Computed properties of MnFeCo2Ni4 (P-4m2)

This crystal was built from MnFeNi6 (P4/mmm; itself made from Ni3Fe by substitution) by replacing 33.3% of the Ni by Pt in an ordered pattern, then replacing Pt by Co.

Structure relaxed by PBE in the program GPAW. Also run on that structure: r2SCAN (VASP). Relaxed separately: the machine-learned potential PET-OMat-S.

Computing times, on virtual CPUs of a shared server
Method | k-points | One run
PBE (GPAW) | 10×10×5 | 6 min on 8 CPUs
r2SCAN (VASP) | 10×10×5 | not given
PET-OMat-S | n/a | under 1 s on 1 CPU
One run is the wall time to compute the 8-atom cell from scratch, at fixed geometry with those k-points, plus any analysis of its bands, orbitals and charges, which differs between methods.

The density of states is a broadened average over interpolated bands, and can be 20% or more from the value at the Fermi level itself. The formation energy's elemental references include antiferromagnetic fcc Mn. The spins were started parallel, and another order may lie lower.

The crystal is tetragonal (P-4m2). Its primitive cell in POSCAR format:
MnFeCo2Ni4
1.0
0 -3.5762 0
3.5762 0 0
0 0 7.0489
Mn Fe Co Ni
1 1 2 4
Direct
0 0 0
0 0 0.5
0.5 0 0.7449
0 0.5 0.2551
0 0.5 0.7472
0.5 0.5 0
0.5 0 0.2528
0.5 0.5 0.5

At 0 K, PET-OMat-S finds no imaginary vibration in a supercell of 64 atoms.

Property | Method and value
Formation energy (eV/atom) | PBE gives −0.051, PET-OMat-S gives −0.060
Spin moment per atom (μB) | PBE gives 1.44, r2SCAN gives 1.58
Volume per atom (Å³) | PBE gives 11.27, PET-OMat-S gives 11.11
Bulk modulus (GPa) | PET-OMat-S gives 175
Density of states at E_F (states/eV per atom) | PBE gives 0.96, r2SCAN gives 0.69

It has no band gap in PBE, and the states at the Fermi level are mainly Ni d and Co d.